Crystal record: CdZnH2F2 (Cmmm)

This crystal was derived from MgZnH2F2 (Cmmm; itself made from MgF2 by substitution) by replacing Mg by Cd.

The geometry is from PBEsol (GPAW, 600 eV cutoff) under symmetry constraints. Single-point runs followed with r2SCAN+rVV10 (VASP) and PBE+D2 (Quantum ESPRESSO). Values from the machine-learned potential PET-MAD-S 1.6+D3(BJ) follow a separate relaxation.

Computing times, on virtual CPUs of a shared server
Method | k-points | One run
PBEsol (GPAW) | 6×6×9 | 77 s on 2 CPUs
PBE+D2 (Quantum ESPRESSO) | 6×6×9 | not given
r2SCAN+rVV10 (VASP) | 6×6×9 | not given
PET-MAD-S 1.6+D3(BJ) | n/a | under 1 s on 1 CPU
One run is the wall time to compute the 6-atom cell from scratch, at fixed geometry with those k-points, plus any analysis of its bands, orbitals and charges, which differs between methods.

A machine-learned potential finds that this structure, once disturbed, distorts and gains at least 86 meV per atom.

data_CdZnH2F2
_symmetry_space_group_name_H-M 'Cmmm'
_symmetry_Int_Tables_number 65
_cell_length_a 5.982
_cell_length_b 7.3
_cell_length_c 3.161
_cell_angle_alpha 90
_cell_angle_beta 90
_cell_angle_gamma 90
loop_
_atom_site_label
_atom_site_fract_x
_atom_site_fract_y
_atom_site_fract_z
H1 0.1921 0 0.5
F1 0 0.2656 0
Cd1 0 0.5 0.5
Zn1 0 0 0

Zn has 2 F at 1.94 and 4 H at 1.95 Å; Cd has 4 F at 2.33 and 2 H at 1.84 Å.

Property | Method and value
Band gap (eV) | PBEsol gives 0.72, r2SCAN+rVV10 gives 1.36, PBE+D2 gives 0.91
Formation energy (eV/atom) | PBEsol gives −0.914, PET-MAD-S 1.6+D3(BJ) gives −1.086
Volume per atom (Å³) | PBEsol gives 11.50, PET-MAD-S 1.6+D3(BJ) gives 11.45
Harmonic-mean electron mass (m_e) | PBEsol gives 0.327
Highest TO phonon at Γ (cm⁻¹) | PBEsol gives 1461, PET-MAD-S 1.6+D3(BJ) gives 1480

In PBEsol the gap is indirect.

At 0 K, PBEsol finds it unstable against strain.